Relaxed structures: Cd5HgTe6

One point defect at a time was put into Cd5HgTe6: Te vacancy (site 1 of 6); Hg-on-Te antisite (site 1 of 6); Te vacancy (site 2 of 6). The perfect cell has 24 atoms. Its lattice was held, and the atoms relaxed.

Cd5HgTe6 (P1), relaxed in HSE06:
24
Lattice="0.0002 -9.2871 0.0002 2.6758 -4.6434 -7.5777 9.3787 2.3214 7.5825" pbc="T T T"
Cd 5.356 -9.287 -3.786
Cd 5.356 -4.644 -3.786
Te 8.035 -9.287 -2.841
Te 4.017 -6.966 -2.842
Te 8.035 -4.644 -2.841
Te 4.017 -2.322 -2.842
Hg 8.036 -9.286 0.004
Cd 4.018 -6.965 -0.001
Hg 8.036 -4.643 0.004
Cd 4.018 -2.322 -0.001
Te 2.68 -4.644 0.948
Te 2.68 0 0.948
Te 10.717 -9.288 0.951
Te 6.696 -6.965 0.952
Te 10.717 -4.644 0.951
Te 6.695 -2.322 0.952
Cd 6.702 -6.966 3.798
Cd 10.716 -4.644 3.793
Cd 6.702 -2.322 3.798
Cd 10.716 0 3.793
Te 9.38 -6.966 4.74
Te 9.38 -2.322 4.74
Cd 9.377 -2.322 7.581
Cd 9.377 2.321 7.581

A neutral Te vacancy (site 1 of 6) in Cd5HgTe6 (P1), 24-atom cell, relaxed in HSE06:
23
Lattice="0.0002 -9.2871 0.0002 2.6758 -4.6434 -7.5777 9.3787 2.3214 7.5825" pbc="T T T"
Cd 5.712 -8.857 -4.024
Cd 5.658 -5.088 -4.046
Cd 1.751 -2.328 -3.272
Te 3.976 -6.98 -2.838
Te 8.08 -4.639 -2.788
Te 8.105 -9.276 -2.69
Cd 3.429 -2.332 -1.001
Cd 11.98 -11.504 0.08
Cd 11.936 -7.068 0.056
Cd 4.07 -6.961 0.063
Hg 8.003 -4.494 0.152
Hg 8.059 -9.419 0.347
Te 2.689 -9.328 0.813
Te 2.662 -4.612 0.832
Te 6.392 -2.319 0.844
Te 6.739 -6.947 0.965
Te 10.706 -4.633 0.969
Te 10.733 -9.295 1.324
Cd 6.717 -2.335 3.708
Cd 6.701 -6.936 3.79
Cd 10.594 -4.657 3.804
Te 9.363 -6.987 4.822
Te 9.354 -2.313 4.79

A neutral Te vacancy (site 1 of 6) in Cd5HgTe6 (P1), 24-atom cell, relaxed in PBEsol:
23
Lattice="0.0004 -9.1897 0.0008 2.6441 -4.5943 -7.4929 9.2758 2.2964 7.501" pbc="T T T"
Cd 5.646 -8.753 -3.967
Cd 5.573 -5.037 -3.991
Cd 1.799 -2.315 -3.177
Te 3.907 -6.909 -2.786
Te 7.987 -4.581 -2.759
Te 8.04 -9.177 -2.661
Cd 3.501 -2.32 -0.958
Cd 11.843 -11.372 0.085
Cd 11.78 -7.006 0.054
Cd 4.003 -6.884 0.084
Hg 7.9 -4.439 0.143
Hg 7.97 -9.327 0.314
Te 2.662 -9.254 0.792
Te 2.62 -4.545 0.818
Te 6.252 -2.291 0.795
Te 6.659 -6.876 0.943
Te 10.581 -4.581 0.957
Te 10.609 -9.203 1.351
Cd 6.622 -2.294 3.642
Cd 6.647 -6.869 3.737
Cd 10.462 -4.609 3.765
Te 9.245 -2.271 4.727
Te 9.28 -6.94 4.77

A neutral Te vacancy (site 1 of 6) in Cd5HgTe6 (P1), 24-atom cell, relaxed in r2SCAN:
23
Lattice="0.0002 -9.2831 0.0004 2.673 -4.6413 -7.5725 9.3732 2.3203 7.5789" pbc="T T T"
Cd 5.71 -8.849 -4.022
Cd 5.64 -5.093 -4.045
Cd 1.82 -2.329 -3.223
Te 3.956 -6.983 -2.834
Te 8.063 -4.628 -2.791
Te 8.098 -9.274 -2.677
Cd 3.503 -2.334 -0.979
Cd 11.913 -7.069 0.03
Cd 11.967 -11.493 0.061
Cd 4.06 -6.956 0.066
Hg 8 -4.476 0.165
Hg 8.067 -9.434 0.405
Te 2.683 -9.331 0.805
Te 2.649 -4.605 0.825
Te 6.34 -2.318 0.824
Te 6.732 -6.944 0.954
Te 10.704 -4.628 0.964
Te 10.747 -9.291 1.345
Cd 6.683 -2.334 3.704
Cd 6.692 -6.927 3.776
Cd 10.569 -4.657 3.802
Te 9.361 -7.004 4.804
Te 9.342 -2.294 4.762

A neutral Hg-on-Te antisite (site 1 of 6) in Cd5HgTe6 (P1), 24-atom cell, relaxed in HSE06:
24
Lattice="0.0002 -9.2871 0.0002 2.6758 -4.6434 -7.5777 9.3787 2.3214 7.5825" pbc="T T T"
Cd 2.717 -4.67 -7.543
Cd 5.308 -9.297 -3.799
Cd 1.402 -6.949 -3.809
Cd 5.343 -4.684 -3.806
Te 8.019 -9.29 -2.845
Te 4.042 -6.978 -2.813
Te 8.039 -4.644 -2.846
Hg 3.972 -2.364 -2.838
Hg 8.023 -9.301 -0.011
Cd 4.063 -6.97 0.024
Cd 0.049 -4.601 0.026
Hg 8.012 -4.628 -0.01
Cd 3.985 -2.328 0.02
Te 10.755 -9.276 0.903
Te 10.714 -4.638 0.948
Te 2.709 -9.28 0.954
Te 6.735 -6.966 0.97
Te 2.711 -4.661 0.961
Te 6.69 -2.317 0.961
Cd 10.463 -9.255 3.674
Cd 6.697 -6.959 3.812
Cd 6.716 -2.332 3.81
Te 9.399 -6.917 4.767
Te 9.434 -2.324 4.762

A neutral Hg-on-Te antisite (site 1 of 6) in Cd5HgTe6 (P1), 24-atom cell, relaxed in PBEsol:
24
Lattice="0.0004 -9.1897 0.0008 2.6441 -4.5943 -7.4929 9.2758 2.2964 7.501" pbc="T T T"
Cd 2.679 -4.61 -7.462
Cd 1.376 -6.873 -3.756
Cd 5.276 -4.612 -3.757
Cd 5.255 -9.223 -3.744
Te 7.929 -9.197 -2.806
Te 4.001 -6.907 -2.791
Te 7.938 -4.592 -2.816
Hg 3.892 -2.337 -2.835
Hg 7.943 -9.203 0.015
Cd 4.008 -6.896 0.016
Cd 0.042 -4.564 0.016
Hg 7.938 -4.58 0.001
Cd 3.931 -2.305 -0.021
Te 2.678 -9.186 0.941
Te 10.639 -9.179 0.919
Te 10.603 -4.591 0.944
Te 6.592 -2.296 0.939
Te 6.649 -6.891 0.965
Te 2.679 -4.608 0.951
Cd 10.442 -9.16 3.687
Cd 6.632 -6.892 3.773
Cd 6.627 -2.305 3.758
Te 9.298 -6.848 4.717
Te 9.317 -2.295 4.705

A neutral Hg-on-Te antisite (site 1 of 6) in Cd5HgTe6 (P1), 24-atom cell, relaxed in r2SCAN:
24
Lattice="0.0002 -9.2831 0.0004 2.673 -4.6413 -7.5725 9.3732 2.3203 7.5789" pbc="T T T"
Cd 2.715 -4.662 -7.537
Cd 5.297 -9.321 -3.785
Cd 1.399 -6.945 -3.8
Cd 5.321 -4.653 -3.795
Te 8.022 -4.639 -2.851
Hg 3.947 -2.358 -2.856
Te 8.012 -9.289 -2.844
Te 4.047 -6.976 -2.817
Hg 8.021 -9.3 0.002
Cd 4.056 -6.966 0.019
Cd 0.048 -4.605 0.024
Hg 8.01 -4.624 -0.007
Cd 3.97 -2.328 -0.025
Te 10.754 -9.273 0.923
Te 2.711 -9.28 0.955
Te 6.724 -6.963 0.976
Te 2.712 -4.654 0.963
Te 10.714 -4.636 0.951
Te 6.663 -2.318 0.953
Cd 10.525 -9.254 3.708
Cd 6.701 -6.96 3.815
Cd 6.703 -2.328 3.801
Te 9.399 -6.919 4.767
Te 9.422 -2.32 4.757

A neutral Te vacancy (site 2 of 6) in Cd5HgTe6 (P1), 24-atom cell, relaxed in HSE06:
23
Lattice="0.0002 -9.2871 0.0002 2.6758 -4.6434 -7.5777 9.3787 2.3214 7.5825" pbc="T T T"
Cd 5.459 -9.288 -3.751
Cd 1.382 -6.957 -3.803
Cd 4.934 -4.644 -3.755
Cd 1.35 -2.302 -3.71
Te 4.021 -7.038 -2.678
Te 4.034 -2.251 -2.656
Te 8.05 -9.294 -2.604
Hg 7.892 -5.023 -2.254
Cd 4.077 -6.956 0.218
Cd 11.967 -6.84 0.199
Cd 11.957 -2.403 0.19
Cd 4.108 -2.311 0.245
Hg 7.879 -9.295 0.57
Te 6.813 -6.758 0.83
Te 6.814 -2.518 0.932
Te 2.658 -4.632 1.022
Te 10.48 -4.623 0.989
Te 10.716 -9.267 1.059
Te 2.666 0.007 1.066
Cd 7.009 -6.415 3.556
Cd 6.906 -2.675 3.691
Te 9.417 -6.943 4.878
Te 9.424 -2.309 4.887

A neutral Te vacancy (site 2 of 6) in Cd5HgTe6 (P1), 24-atom cell, relaxed in PBEsol:
23
Lattice="0.0004 -9.1897 0.0008 2.6441 -4.5943 -7.4929 9.2758 2.2964 7.501" pbc="T T T"
Cd 1.339 -6.838 -3.786
Cd 5.388 -9.196 -3.699
Cd 5.005 -4.617 -3.663
Cd 1.36 -2.277 -3.669
Te 3.947 -6.974 -2.653
Te 7.958 -9.217 -2.553
Te 4.014 -2.248 -2.613
Hg 7.568 -5.34 -2.238
Cd 4.029 -6.875 0.21
Cd 11.837 -6.724 0.219
Cd 11.835 -2.37 0.203
Cd 4.093 -2.273 0.253
Hg 7.809 -9.198 0.539
Te 6.769 -6.635 0.743
Te 10.293 -4.547 0.949
Te 10.619 -9.148 1.044
Te 2.632 -4.566 1.013
Te 6.769 -2.519 0.958
Te 2.65 0.009 1.068
Cd 7.005 -6.255 3.459
Cd 6.768 -2.558 3.711
Te 9.348 -6.852 4.827
Te 9.305 -2.255 4.853

A neutral Te vacancy (site 2 of 6) in Cd5HgTe6 (P1), 24-atom cell, relaxed in r2SCAN:
23
Lattice="0.0002 -9.2831 0.0004 2.673 -4.6413 -7.5725 9.3732 2.3203 7.5789" pbc="T T T"
Cd 1.373 -6.945 -3.81
Cd 5.467 -9.287 -3.746
Cd 4.976 -4.649 -3.729
Cd 1.366 -2.304 -3.707
Te 4.014 -7.04 -2.677
Te 8.043 -9.305 -2.573
Te 4.047 -2.257 -2.644
Hg 7.823 -5.089 -2.435
Cd 4.083 -6.948 0.22
Cd 11.952 -6.829 0.211
Cd 11.955 -2.397 0.2
Cd 4.11 -2.309 0.256
Hg 7.833 -9.284 0.649
Te 6.826 -6.717 0.808
Te 2.653 -4.629 1.023
Te 10.455 -4.611 0.98
Te 6.815 -2.538 0.951
Te 10.706 -9.26 1.061
Te 2.675 0.011 1.075
Cd 7.022 -6.379 3.541
Cd 6.884 -2.672 3.718
Te 9.418 -6.942 4.878
Te 9.413 -2.301 4.894
